YBiAlGaO6 (R3)

This crystal was derived from ScAlO3 (R3c; itself made from Al2O3 by substitution) by replacing 50% of the Al by Ga in an ordered pattern, then replacing Sc by Bi, then replacing 50% of the Bi by Y in an ordered pattern.

We optimised the atoms and lattice with plane-wave PBEsol in Quantum ESPRESSO, keeping the symmetry. We then ran the hybrid HSE06 (VASP) on the result. For comparison we relaxed it with the machine-learned potential MACE-MPA-0.

Computing times, on virtual CPUs of a shared server
Method | k-points | One run
PBEsol (Quantum ESPRESSO) | 6×6×6 | 2.3 min on 4 CPUs
SCAN (VASP) | 6×6×6 | not given
HSE06 (VASP) | 3×3×3 | not given
MACE-MPA-0 | n/a | under 1 s on 1 CPU
One run is the wall time to compute the 10-atom cell from scratch, at fixed geometry with those k-points, plus any analysis of its bands, orbitals and charges, which differs between methods.

The HSE06 k-mesh misses a band edge, which was reached by a step of 0.90 eV along the PBEsol bands. Spin-orbit coupling is left out of the properties listed below, though the crystal holds Bi.

The crystal is trigonal (R3). Its primitive cell in fractional coordinates:
a, b, c = 5.373, 5.373, 5.373 Å; α, β, γ = 60.1°, 60.1°, 60.1°
O 0.1588 0.0281 0.588
O 0.5183 0.6876 0.0756
O 0.588 0.1588 0.0281
O 0.0281 0.588 0.1588
O 0.0756 0.5183 0.6876
O 0.6876 0.0756 0.5183
Ga 0.353 0.353 0.353
Al 0.8521 0.8521 0.8521
Y 0.1201 0.1201 0.1201
Bi 0.6184 0.6184 0.6184

Property | PBEsol | HSE06 | MACE-MPA-0
Band gap (eV) | 2.88 | 4.16 | n/a
Formation energy (eV/atom) | −2.458 | n/a | −2.519
Volume per atom (Å³) | 10.99 | n/a | 11.60
Bulk modulus (GPa) | n/a | n/a | 134

In PBEsol the gap is nearly direct; the valence edge is mainly O p; the conduction edge is mainly Bi p.

At 0 K, MACE-MPA-0 finds no imaginary vibration in a supercell of 80 atoms. Its PBEsol energy of mixing from Bi2AlGaO6 and Y2AlGaO6 in the R3 structure is +13 meV/atom.